Relaxed structures: ScVSi2

Hydrostatic pressure was applied to ScVSi2. The atoms and the lattice relaxed at each pressure.

ScVSi2 (Pmma), unstable to distortion according to a learned potential, relaxed in PBE (VASP):
{"group": "Pmma", "cell": {"a": 4.165, "b": 7.074, "c": 4.148}, "sites": [["Sc", "2e", 0.25, 0, 0.243], ["Si", "4k", 0.25, 0.2856, 0.6952], ["V", "2f", 0.25, 0.5, 0.1896]]}

ScVSi2 (Pmma), at 2.5 GPa, relaxed in PBE (VASP):
{"group": "Pmma", "cell": {"a": 4.132, "b": 7.042, "c": 4.114}, "sites": [["Sc", "2e", 0.25, 0, 0.2421], ["Si", "4k", 0.25, 0.2847, 0.697], ["V", "2f", 0.25, 0.5, 0.1914]]}

ScVSi2 (Pmma), at 5 GPa, relaxed in PBE (VASP):
{"group": "Pmma", "cell": {"a": 4.097, "b": 7.019, "c": 4.083}, "sites": [["Sc", "2e", 0.25, 0, 0.2414], ["Si", "4k", 0.25, 0.2837, 0.6989], ["V", "2f", 0.25, 0.5, 0.1933]]}

ScVSi2 (Pmma), at 7.5 GPa, relaxed in PBE (VASP):
{"group": "Pmma", "cell": {"a": 4.064, "b": 7.003, "c": 4.053}, "sites": [["Sc", "2e", 0.25, 0, 0.2409], ["Si", "4k", 0.25, 0.2827, 0.7009], ["V", "2f", 0.25, 0.5, 0.1951]]}
